Trigonal CaMgPd2Ge2 from first principles

This crystal was built from CaMgPd2Ga2 (P-3m1) by replacing Ga by Ge.

r2SCAN: meta-GGA DFT (our DFT code), gave the structure
PBEsol: plane-wave DFT (our DFT code), relaxed for itself

Computing times, on virtual CPUs of a shared AMD EPYC server
Method | k-points | One run
r2SCAN (our DFT code) | 9×9×5 | 41 s on 1 CPU
PBEsol (our DFT code) | 9×9×5 | 25 s on 1 CPU
MS2 (GPAW) | 9×9×5 | not given
HSE06 (our DFT code) | 7×7×4 | 57 s on 2 CPUs
HISS (our DFT code) | 7×7×4 | 51 s on 2 CPUs
One run is the wall time to compute the 6-atom cell from scratch, at fixed geometry with those k-points, plus any analysis of its bands, orbitals and charges, which differs between methods.

The plasma energy is the unscreened one, from the bands' slopes on the Fermi surface, which was sampled on a fine grid of its own, and not on the k-mesh. It is not the plasmon's energy, which is shifted by transitions between bands. Among metals that have been measured, Drude fits to optical data mostly come within 10% of such values for simple and noble metals. They are up to about 40% lower for transition metals and their compounds, and lower still for strongly correlated ones. The mean over directions is a root mean square, and can be far from the value in any one direction: here the values in the basal plane and along c differ by a factor of up to 2.2. The resistivity is only the part that phonons cause in a perfect, ordered crystal, by the Boltzmann equation with harmonic phonons and no thermal expansion. In tests, half of 74 compounds measured 1.1 to 2 times r2SCAN's value, or 1.2 to 2.1 times PBEsol's, in part from their defects. A quarter measured more, carbides often several times as much, and a few about a third less than was computed. The mean over directions is the inverse of the mean conductivity, and is near a polycrystal's value.

The crystal is trigonal (P-3m1). Its primitive cell in fractional coordinates:
a, b, c = 4.33, 4.33, 6.984 Å; α, β, γ = 90°, 90°, 120°
Mg 0 0 0.5
Ca 0 0 0
Ge 0.3333 0.6667 0.7195
Ge 0.6667 0.3333 0.2805
Pd 0.3333 0.6667 0.3304
Pd 0.6667 0.3333 0.6696

Property | Method and value
Formation energy (eV/atom) | r2SCAN gives −0.689, PBEsol gives −0.694
Volume per atom (Å³) | r2SCAN gives 18.90, PBEsol gives 18.45
Resistivity from phonons at 300 K (mean over directions), in μΩ cm | r2SCAN gives 25.2, PBEsol gives 24.6
Drude plasma energy (mean over directions), in eV | r2SCAN gives 5.60, PBEsol gives 5.50

It has no band gap in r2SCAN, and the states at the Fermi level are mainly Ge p and Pd d. It has none in HSE06 or HISS either. GAM in the program VASP disagrees on the formation energy, giving −0.459 eV/atom. Local-orbital optB88-vdW in the program CP2K has no result, as it failed a test of convergence.

At 0 K, r2SCAN finds no imaginary vibration in a supercell of 192 atoms.